Crystal record: Nb2VPd12 (I4/m)

Nb2VPd12 was built from VPt4 (I4/m) by replacing Pt by Pd, then replacing 66.7% of the V by W in an ordered pattern, then replacing W by Nb.

How was it computed?
r2SCAN: meta-GGA DFT (VASP), gave the structure
PBEsol: plane-wave DFT (GPAW), relaxed for itself
SevenNet-0: machine-learned potential, relaxed for itself

Computing times, on virtual CPUs of a shared Intel Xeon server
Method | k-points | One run
r2SCAN (VASP) | 6×6×6 | not given
PBEsol (GPAW) | 6×6×6 | 3.9 min on 8 CPUs
SevenNet-0 | n/a | under 1 s on 1 CPU
One run is the wall time to compute the 15-atom cell from scratch, at fixed geometry with those k-points, plus any analysis of its bands, orbitals and charges, which differs between methods.

The density of states is a broadened average over interpolated bands, and can be 20% or more from the value at the Fermi level itself.

Where are the atoms?
The crystal is tetragonal (I4/m). Its primitive cell in POSCAR format:
Nb2VPd12
1.0
-6.2572 0 0
0 -6.2572 0
-3.1286 3.1286 5.7583
Nb V Pd
2 1 12
Direct
0.0005 0.9995 0.999
0.3328 0.6672 0.3343
0.6667 0.3333 0.6667
0.5993 0.7943 0.9984
0.931 0.4626 0.3349
0.2706 0.1303 0.6667
0.7341 0.8723 0.3349
0.0627 0.5364 0.6667
0.4023 0.2041 0.9984
0.7959 0.4007 0.9984
0.1277 0.069 0.3349
0.4636 0.7294 0.6667
0.5374 0.2659 0.3349
0.8697 0.9373 0.6667
0.2057 0.5977 0.9984

What does the calculation predict?
Formation energy (eV/atom): r2SCAN gives −0.318, PBEsol gives −0.328, SevenNet-0 gives −0.351
Volume per atom (Å³): r2SCAN gives 15.03, PBEsol gives 14.69, SevenNet-0 gives 15.46
Bulk modulus (GPa): SevenNet-0 gives 177
Density of states within 0.4 eV of E_F (states/eV per atom): r2SCAN gives 0.81, PBEsol gives 0.89

It has no band gap in r2SCAN.

What is known of its stability?
At 0 K, SevenNet-0 finds a vibration that is very soft or unstable.